Monoclinic Sc6Bi3TeSe2 from first principles

Sc6Bi3TeSe2 was modelled from Sc2AsSe (R-3m) by replacing 33.3% of the Se by Te in an ordered pattern, then replacing As by Bi.

Structure relaxed by r2SCAN in our DFT code. Relaxed separately: the hybrid HSE06 (our DFT code), PBEsol (our DFT code) and the machine-learned potential SevenNet-0.

Computing times, on virtual CPUs of a shared AMD EPYC server
Method | k-points | One run
r2SCAN (our DFT code) | 6×6×5 | 2.1 min on 1 CPU
PBEsol (our DFT code) | 6×6×5 | 76 s on 1 CPU
TM (VASP) | 6×6×5 | not given
r2SCAN+D3(BJ)-ATM+SOC (our DFT code) | 6×6×5 | 94 s on 4 CPUs
HSE06 (our DFT code) | 6×6×5 | 69 s on 12 CPUs
SevenNet-0 | n/a | under 1 s on 1 CPU
One run is the wall time to compute the 12-atom cell from scratch, at fixed geometry with those k-points, plus any analysis of its bands, orbitals and charges, which differs between methods.

HSE06 tends to make a metal's bands too wide and its moments too large, so a GGA is often nearer to measurement. The density of states is a broadened average over interpolated bands, and can be 20% or more from the value at the Fermi level itself.

Monoclinic, C2/m (No. 12), with a = 7.098 Å, b = 12.277 Å, c = 7.147 Å, β = 109.3°
Sc 8j (0.246, 0.1751, 0.263), 4i (0.225, 0, 0.727)
Bi 2a (0, 0, 0), 4g (0, 0.3405, 0)
Te 2d (0, 1/2, 1/2)
Se 4h (0, 0.1683, 1/2)

Property | r2SCAN | HSE06 | PBEsol | SevenNet-0
Formation energy (eV/atom) | −1.225 | −1.195 | −1.104 | −1.169
Volume per atom (Å³) | 24.49 | 24.20 | 23.55 | 24.58
Bulk modulus (GPa) | n/a | n/a | 73 | 73
Density of states within 0.4 eV of E_F (states/eV per atom) | 0.52 | 0.42 | 0.52 | n/a
Shear modulus (GPa) | n/a | n/a | 40 | 22
Debye temperature from elasticity (K) | n/a | n/a | 277 | 208
Highest phonon at Γ (cm⁻¹) | 222 | 228 | 233 | 197

It has no band gap in r2SCAN, and the states at the Fermi level are mainly Sc d. It has none in HSE06 either.

At 0 K, r2SCAN finds no imaginary vibration at the zone centre.